Relaxed structures: Li2NbO3

Films of Li2NbO3 with (010) faces were cut to different thicknesses. Each has the bulk's composition, and bare surfaces. Indices refer to the conventional cell of the ordered crystal (C2/m). On the cubic axes of the simpler crystal in which Li and Nb aren't told apart, (010) is of the type {110}. The in-plane lattice was held at the bulk's, and all atoms relaxed.

Li2NbO3 (C2/m), relaxed in PBEsol:
{"group": "C2/m", "cell": {"a": 5.197, "b": 8.803, "c": 5.208, "beta": 107.89}, "sites": [["Li", "2a", 0, 0, 0], ["Li", "2d", 0, 0.5, 0.5], ["Li", "4g", 0, 0.3429, 0], ["Nb", "4h", 0, 0.1499, 0.5], ["O", "4i", 0.2468, 0.5, 0.2368], ["O", "8j", 0.2376, 0.1737, 0.2731]]}

Li2NbO3 (C2/m), relaxed in r2SCAN+D3(BJ)-ATM:
{"group": "C2/m", "cell": {"a": 5.196, "b": 8.803, "c": 5.192, "beta": 107.77}, "sites": [["Li", "2a", 0, 0, 0], ["Li", "2d", 0, 0.5, 0.5], ["Li", "4g", 0, 0.3434, 0], ["Nb", "4h", 0, 0.1495, 0.5], ["O", "4i", 0.2453, 0.5, 0.2362], ["O", "8j", 0.2376, 0.173, 0.2718]]}

The (010) surface of Li2NbO3 (C2/m), 4.4 Å film, relaxed in HSE06:
12
Lattice="5.2334 -0.0077 0 -1.6124 4.9511 0 0 0 16.0572" pbc="T T F"
O 3.287 1.403 6.427
O 0.334 3.541 6.427
Li 0 0 6.773
Nb 1.811 2.472 6.767
Li 2.617 -0.004 8.029
O 0.864 1.171 8.029
Li -0.806 2.476 8.029
O 2.757 3.773 8.029
Li 0 0 9.285
Nb 1.811 2.472 9.291
O 3.287 1.403 9.63
O 0.334 3.541 9.63

The (010) surface of Li2NbO3 (C2/m), 4.4 Å film, relaxed in PBEsol:
12
Lattice="5.2075 0.0003 0 -1.5968 4.9461 0 0 0 16.0572" pbc="T T F"
O 3.293 1.392 6.427
O 0.318 3.554 6.427
Li 0 0 6.75
Nb 1.805 2.473 6.762
Li 2.604 0 8.029
O 0.859 1.174 8.029
Li -0.798 2.473 8.029
O 2.751 3.772 8.029
Li 0 0 9.307
Nb 1.805 2.473 9.295
O 3.293 1.392 9.63
O 0.318 3.554 9.63

The (010) surface of Li2NbO3 (C2/m), 4.4 Å film, relaxed in r2SCAN:
12
Lattice="5.2237 0.002 0 -1.6002 4.9639 0 0 0 16.0572" pbc="T T F"
O 3.302 1.4 6.436
O 0.322 3.566 6.436
Li 0 0 6.758
Nb 1.812 2.483 6.761
Li 2.612 0.001 8.029
O 0.859 1.175 8.029
Li -0.8 2.482 8.029
O 2.764 3.791 8.029
Li 0 0 9.299
Nb 1.812 2.483 9.296
O 3.302 1.4 9.621
O 0.322 3.566 9.621

The (010) surface of Li2NbO3 (C2/m), 4.4 Å film, relaxed in r2SCAN+D3(BJ)-ATM:
12
Lattice="5.1914 0.0038 0 -1.5885 4.9471 0 0 0 16.0572" pbc="T T F"
O 3.291 1.39 6.439
O 0.312 3.561 6.439
Li 0 0 6.757
Nb 1.801 2.475 6.76
Li 2.596 0.002 8.029
O 0.851 1.171 8.029
Li -0.794 2.474 8.029
O 2.751 3.78 8.029
Li 0 0 9.3
Nb 1.801 2.475 9.297
O 3.291 1.39 9.618
O 0.312 3.561 9.618

The (010) surface of Li2NbO3 (C2/m), 8.8 Å film, relaxed in HSE06:
24
Lattice="5.2334 -0.0077 0 -1.6124 4.9511 0 0 0 20.4583" pbc="T T F"
O 3.298 1.386 6.465
O 0.323 3.558 6.465
Li 0 0 6.837
Nb 1.811 2.472 6.797
Li 2.617 -0.004 7.743
Li -0.806 2.476 7.753
O 0.855 1.194 8.003
O 2.766 3.75 8.003
Nb 1.811 2.472 9.374
Li 0 0 9.485
O 3.367 1.32 9.598
O 0.254 3.623 9.598
O 1.06 1.148 10.86
O 2.561 3.796 10.86
Li -0.806 2.476 10.973
Nb 2.617 -0.004 11.084
O 3.572 1.274 12.455
O 0.049 3.669 12.455
Li 0 0 12.705
Li 1.811 2.472 12.716
Li -0.806 2.476 13.622
Nb 2.617 -0.004 13.661
O 1.129 1.082 13.994
O 2.492 3.861 13.994

The (010) surface of Li2NbO3 (C2/m), 8.8 Å film, relaxed in PBEsol:
24
Lattice="5.2075 0.0003 0 -1.5968 4.9461 0 0 0 20.4583" pbc="T T F"
O 3.302 1.377 6.464
O 0.309 3.569 6.464
Li 0 0 6.796
Nb 1.805 2.473 6.791
Li 2.604 0 7.764
Li -0.798 2.473 7.775
O 0.849 1.193 8.002
O 2.762 3.754 8.002
Nb 1.805 2.473 9.379
Li 0 0 9.472
O 3.367 1.312 9.594
O 0.243 3.634 9.594
O 1.042 1.161 10.865
O 2.569 3.785 10.865
Li -0.798 2.473 10.987
Nb 2.604 0 11.08
O 3.56 1.281 12.457
O 0.05 3.666 12.457
Li 0 0 12.684
Li 1.805 2.473 12.694
Nb 2.604 0 13.667
Li -0.798 2.473 13.663
O 1.107 1.096 13.995
O 2.503 3.85 13.995

The (010) surface of Li2NbO3 (C2/m), 8.8 Å film, relaxed in r2SCAN:
24
Lattice="5.2237 0.002 0 -1.6002 4.9639 0 0 0 20.4583" pbc="T T F"
O 3.313 1.384 6.468
O 0.311 3.582 6.468
Li 0 0 6.802
Nb 1.812 2.483 6.782
Li 2.612 0.001 7.746
Li -0.8 2.482 7.768
O 0.852 1.194 7.994
O 2.771 3.772 7.994
Nb 1.812 2.483 9.37
Li 0 0 9.468
O 3.376 1.324 9.595
O 0.247 3.642 9.595
O 1.047 1.16 10.864
O 2.576 3.806 10.864
Li -0.8 2.482 10.99
Nb 2.612 0.001 11.088
O 3.572 1.29 12.464
O 0.052 3.676 12.464
Li 0 0 12.69
Li 1.812 2.483 12.712
Nb 2.612 0.001 13.676
Li -0.8 2.482 13.657
O 1.111 1.1 13.99
O 2.513 3.866 13.99

The (010) surface of Li2NbO3 (C2/m), 8.8 Å film, relaxed in r2SCAN+D3(BJ)-ATM:
24
Lattice="5.1914 0.0038 0 -1.5885 4.9471 0 0 0 20.4583" pbc="T T F"
O 3.302 1.374 6.478
O 0.301 3.577 6.478
Li 0 0 6.807
Nb 1.801 2.475 6.784
Li 2.596 0.002 7.768
Li -0.794 2.474 7.795
O 0.845 1.19 8.003
O 2.758 3.761 8.003
Nb 1.801 2.475 9.371
Li 0 0 9.469
O 3.364 1.315 9.591
O 0.238 3.636 9.591
O 1.033 1.162 10.867
O 2.57 3.789 10.867
Li -0.794 2.474 10.99
Nb 2.596 0.002 11.088
O 3.552 1.288 12.456
O 0.051 3.663 12.456
Li 0 0 12.664
Li 1.801 2.475 12.69
Nb 2.596 0.002 13.675
Li -0.794 2.474 13.652
O 1.095 1.103 13.98
O 2.508 3.848 13.98

The (010) surface of Li2NbO3 (C2/m), 13.2 Å film, relaxed in HSE06:
36
Lattice="5.2334 -0.0077 0 -1.6124 4.9511 0 0 0 24.8594" pbc="T T F"
O 3.297 1.387 6.465
O 0.324 3.557 6.465
Li 0 0 6.836
Nb 1.811 2.472 6.799
Li 2.617 -0.004 7.766
Li -0.806 2.476 7.771
O 0.856 1.193 8.009
O 2.766 3.75 8.009
Nb 1.811 2.472 9.373
Li 0 0 9.468
O 3.358 1.318 9.593
O 0.264 3.626 9.593
O 1.051 1.165 10.901
O 2.57 3.778 10.901
Li -0.806 2.476 11.038
Nb 2.617 -0.004 11.116
Li 0 0 12.43
O 3.584 1.241 12.43
Li 1.811 2.472 12.43
O 0.037 3.702 12.43
Nb 2.617 -0.004 13.744
Li -0.806 2.476 13.822
O 1.051 1.165 13.958
O 2.57 3.778 13.958
O 3.358 1.318 15.266
O 0.264 3.626 15.266
Li 0 0 15.392
Nb 1.811 2.472 15.487
O 0.856 1.193 16.851
O 2.766 3.75 16.851
Li 2.617 -0.004 17.094
Li -0.806 2.476 17.088
Li 0 0 18.024
Nb 1.811 2.472 18.06
O 3.297 1.387 18.394
O 0.324 3.557 18.394

The (010) surface of Li2NbO3 (C2/m), 13.2 Å film, relaxed in PBEsol:
36
Lattice="5.2075 0.0003 0 -1.5968 4.9461 0 0 0 24.8594" pbc="T T F"
O 3.301 1.378 6.461
O 0.31 3.569 6.461
Li 0 0 6.792
Nb 1.805 2.473 6.79
Li 2.604 0 7.78
Li -0.798 2.473 7.785
O 0.849 1.192 8.003
O 2.762 3.754 8.003
Nb 1.805 2.473 9.374
Li 0 0 9.455
O 3.358 1.31 9.588
O 0.253 3.637 9.588
O 1.034 1.175 10.899
O 2.577 3.771 10.899
Li -0.798 2.473 11.034
Nb 2.604 0 11.107
Li 0 0 12.43
O 3.572 1.25 12.43
Li 1.805 2.473 12.43
O 0.038 3.697 12.43
Nb 2.604 0 13.753
Li -0.798 2.473 13.825
O 1.034 1.175 13.96
O 2.577 3.771 13.96
O 3.358 1.31 15.272
O 0.253 3.637 15.272
Li 0 0 15.404
Nb 1.805 2.473 15.486
O 0.849 1.192 16.856
O 2.762 3.754 16.856
Li 2.604 0 17.079
Li -0.798 2.473 17.075
Li 0 0 18.067
Nb 1.805 2.473 18.07
O 3.301 1.378 18.398
O 0.31 3.569 18.398

The (010) surface of Li2NbO3 (C2/m), 13.2 Å film, relaxed in r2SCAN:
36
Lattice="5.2237 0.002 0 -1.6002 4.9639 0 0 0 24.8594" pbc="T T F"
O 3.312 1.385 6.459
O 0.312 3.581 6.459
Li 0 0 6.793
Nb 1.812 2.483 6.775
Li 2.612 0.001 7.758
Li -0.8 2.482 7.776
O 0.852 1.194 7.991
O 2.771 3.772 7.991
Li 0 0 9.445
Nb 1.812 2.483 9.36
O 3.367 1.322 9.58
O 0.256 3.644 9.58
O 1.04 1.177 10.896
O 2.583 3.789 10.896
Li -0.8 2.482 11.034
Nb 2.612 0.001 11.108
Li 0 0 12.43
O 3.582 1.259 12.43
Li 1.812 2.483 12.43
O 0.041 3.707 12.43
Nb 2.612 0.001 13.751
Li -0.8 2.482 13.826
O 1.04 1.177 13.963
O 2.583 3.789 13.963
O 3.367 1.322 15.279
O 0.256 3.644 15.279
Li 0 0 15.414
Nb 1.812 2.483 15.499
O 0.852 1.194 16.868
O 2.771 3.772 16.868
Li 2.612 0.001 17.102
Li -0.8 2.482 17.084
Li 0 0 18.067
Nb 1.812 2.483 18.085
O 3.312 1.385 18.4
O 0.312 3.581 18.4

The (010) surface of Li2NbO3 (C2/m), 13.2 Å film, relaxed in r2SCAN+D3(BJ)-ATM:
36
Lattice="5.1914 0.0038 0 -1.5885 4.9471 0 0 0 24.8594" pbc="T T F"
O 3.301 1.375 6.474
O 0.302 3.576 6.474
Li 0 0 6.804
Nb 1.801 2.475 6.781
Li 2.596 0.002 7.782
Li -0.794 2.474 7.808
O 0.845 1.189 8.004
O 2.757 3.762 8.004
Nb 1.801 2.475 9.365
Li 0 0 9.453
O 3.357 1.314 9.582
O 0.246 3.637 9.582
O 1.026 1.178 10.903
O 2.577 3.773 10.903
Li -0.794 2.474 11.039
Nb 2.596 0.002 11.11
Li 0 0 12.43
O 3.563 1.26 12.43
Li 1.801 2.475 12.43
O 0.04 3.691 12.43
Nb 2.596 0.002 13.749
Li -0.794 2.474 13.82
O 1.026 1.178 13.957
O 2.577 3.773 13.957
O 3.357 1.314 15.278
O 0.246 3.637 15.278
Li 0 0 15.407
Nb 1.801 2.475 15.494
O 0.845 1.189 16.855
O 2.757 3.762 16.855
Li 2.596 0.002 17.077
Li -0.794 2.474 17.051
Li 0 0 18.055
Nb 1.801 2.475 18.078
O 3.301 1.375 18.385
O 0.302 3.576 18.385
